Relaxed structures: Li4Nb3Mn3Te2O16

One point defect at a time was put into Li4Nb3Mn3Te2O16: Li vacancy (site 2 of 4); Mn-on-Li antisite (site 4 of 4). The perfect cell has 28 atoms. Its lattice was held, and the atoms relaxed.

Li4Nb3Mn3Te2O16 (Cm), spin-polarized, not the ground state, relaxed in r2SCAN:
{"group": "Cm", "cell": {"a": 10.963, "b": 6.024, "c": 10.466, "beta": 90.79}, "sites": [["Li", "2a", 0.0006, 0, 0.9937], ["Li", "2a", 0.167, 0.5, 0.8947], ["Li", "2a", 0.3408, 0, 0.4062], ["Li", "2a", 0.4954, 0.5, 0.4845], ["Mn", "2a", 0.1599, 0, 0.7115], ["Mn", "4b", 0.0874, 0.2538, 0.2166], ["Nb", "2a", 0.3223, 0.5, 0.2365], ["Nb", "4b", 0.4036, 0.2407, 0.7196], ["O", "2a", 0.0244, 0.5, 0.3611], ["O", "2a", 0.1703, 0, 0.0983], ["O", "2a", 0.1872, 0.5, 0.1103], ["O", "2a", 0.3381, 0, 0.598], ["O", "2a", 0.3659, 0.5, 0.6048], ["O", "2a", 0.4911, 0.5, 0.3017], ["O", "2a", 0.4944, 0, 0.8205], ["O", "2a", 0.4966, 0.5, 0.8121], ["O", "4b", 0.0657, 0.2534, 0.5903], ["O", "4b", 0.2586, 0.2673, 0.3319], ["O", "4b", 0.2614, 0.253, 0.8129], ["O", "4b", 0.4129, 0.2444, 0.1049], ["Te", "2a", 0.1391, 0.5, 0.5011], ["Te", "2a", 0.3289, 0, 0.0205]]}

Li4Nb3Mn3Te2O16 (Cm), spin-polarized, not the ground state, relaxed in PBE:
{"group": "Cm", "cell": {"a": 11.016, "b": 6.066, "c": 10.554, "beta": 90.46}, "sites": [["Li", "2a", 0.1661, 0.5, 0.8937], ["Li", "2a", 0.3414, 0, 0.4056], ["Li", "2a", 0.496, 0.5, 0.4849], ["Li", "2a", 0.4993, 0.5, 0.9939], ["Mn", "2a", 0.1597, 0, 0.7144], ["Mn", "4b", 0.0869, 0.2532, 0.216], ["Nb", "2a", 0.3214, 0.5, 0.2361], ["Nb", "4b", 0.4034, 0.2405, 0.7194], ["O", "2a", 0.0241, 0.5, 0.3597], ["O", "2a", 0.1684, 0, 0.0975], ["O", "2a", 0.1865, 0.5, 0.111], ["O", "2a", 0.3416, 0, 0.5979], ["O", "2a", 0.3636, 0.5, 0.6055], ["O", "2a", 0.4907, 0.5, 0.3008], ["O", "2a", 0.493, 0, 0.8209], ["O", "2a", 0.496, 0.5, 0.8114], ["O", "4b", 0.0675, 0.2507, 0.5914], ["O", "4b", 0.2586, 0.2681, 0.3329], ["O", "4b", 0.2615, 0.2511, 0.8146], ["O", "4b", 0.4138, 0.2466, 0.1036], ["Te", "2a", 0.1404, 0.5, 0.4997], ["Te", "2a", 0.3293, 0, 0.0187]]}

A neutral Li vacancy (site 2 of 4) in Li4Nb3Mn3Te2O16 (Cm), 28-atom cell, spin-polarized, not the ground state, relaxed in r2SCAN:
27
Lattice="0 -6.0236 0 5.4813 3.0118 -0.0155 -0.1141 0 10.4655" pbc="T T T"
Te 3.556 0 0.32
O 2.019 -3.012 1.132
O 1.875 0 1.155
O 4.408 -1.405 1.265
O 4.408 1.405 1.265
Mn 0.857 -4.506 2.185
Mn 0.857 -1.517 2.185
Nb 3.461 -3.012 2.482
O 5.291 -3.012 3.153
O 2.701 -4.376 3.547
O 2.701 -1.647 3.547
O 0.189 -3.012 3.783
Li 3.667 0 4.164
Li -0.043 0 5.028
Te 1.481 -3.012 5.169
O 0.678 -4.536 6.15
O 0.678 -1.488 6.15
O 3.963 -3.012 6.289
O 3.755 0 6.323
Mn 1.754 0 7.388
Nb 4.434 -1.511 7.494
Nb 4.434 1.511 7.494
O 2.838 -1.541 8.408
O 5.327 0 8.448
O 2.838 1.541 8.408
O 5.389 3.012 8.412
Li 1.808 -3.012 9.407

A neutral Li vacancy (site 2 of 4) in Li4Nb3Mn3Te2O16 (Cm), 28-atom cell, spin-polarized, not the ground state, relaxed in PBE:
27
Lattice="0 -6.0657 0 5.508 3.0328 0.0002 -0.0844 0 10.5535" pbc="T T T"
Te 3.579 0 0.32
O 2.03 -3.033 1.153
O 1.867 0 1.164
O 4.446 -1.424 1.278
O 4.446 1.424 1.278
Mn 0.862 -4.538 2.197
Mn 0.862 -1.528 2.197
Nb 3.482 -3.033 2.506
O 5.328 -3.033 3.183
O 2.735 -4.403 3.595
O 2.735 -1.663 3.595
O 0.197 -3.033 3.8
Li 3.702 0 4.208
Li -0.025 0 5.071
Te 1.517 -3.033 5.2
O 0.716 -4.585 6.217
O 0.716 -1.481 6.217
O 3.971 -3.033 6.362
O 3.808 0 6.386
Mn 1.777 0 7.484
Nb 4.474 -1.519 7.567
Nb 4.474 1.519 7.567
O 5.427 -3.033 8.491
O 2.872 -1.533 8.505
O 5.362 0 8.542
O 2.872 1.533 8.505
Li 1.842 -3.033 9.482

A neutral Mn-on-Li antisite (site 4 of 4) in Li4Nb3Mn3Te2O16 (Cm), 28-atom cell, spin-polarized, not the ground state, relaxed in r2SCAN:
28
Lattice="0 -6.0236 0 5.4813 3.0118 -0.0155 -0.1141 0 10.4655" pbc="T T T"
Te 3.627 0 0.133
O 1.867 0 1.011
O 2.059 -3.012 1.125
O 4.532 -1.485 1.071
O 4.532 1.485 1.071
Mn 0.945 -4.505 2.207
Mn 0.945 -1.519 2.207
Nb 3.56 -3.012 2.367
O 5.367 -3.012 3.151
O 2.829 -4.417 3.404
O 2.829 -1.607 3.404
O 0.27 -3.012 3.75
Mn 3.733 0 4.231
Li 5.344 -3.012 5.104
Te 1.532 -3.012 5.291
O 0.641 -4.45 6.185
O 0.641 -1.573 6.185
O 3.47 0 6.195
O 3.893 -3.012 6.312
Mn 1.63 0 7.515
Nb 4.315 -1.39 7.556
Nb 4.315 1.39 7.556
O 5.344 -3.012 8.475
O 2.757 -1.5 8.566
O 2.757 1.5 8.566
O 5.3 0 8.774
Li 1.708 -3.012 9.383
Li -0.051 0 10.336

A neutral Mn-on-Li antisite (site 4 of 4) in Li4Nb3Mn3Te2O16 (Cm), 28-atom cell, spin-polarized, not the ground state, relaxed in PBE:
28
Lattice="0 -6.0657 0 5.508 3.0328 0.0002 -0.0844 0 10.5535" pbc="T T T"
Te 3.647 0 0.128
O 1.853 0 1.009
O 4.562 -1.518 1.076
O 4.562 1.518 1.076
O 2.054 -3.033 1.16
Mn 0.944 -4.54 2.22
Mn 0.944 -1.525 2.22
Nb 3.579 -3.033 2.399
O 5.403 -3.033 3.187
O 2.862 -4.447 3.46
O 2.862 -1.618 3.46
O 0.272 -3.033 3.765
Mn 3.765 0 4.266
Li 5.388 -3.033 5.168
Te 1.57 -3.033 5.333
O 3.58 0 6.246
O 0.689 -4.504 6.258
O 0.689 -1.562 6.258
O 3.896 -3.033 6.385
Nb 4.354 -1.401 7.627
Mn 1.662 0 7.618
Nb 4.354 1.401 7.627
O 5.386 -3.033 8.554
O 2.795 -1.502 8.666
O 2.795 1.502 8.666
O 5.346 0 8.834
Li 1.732 -3.033 9.463
Li -0.052 0 10.428
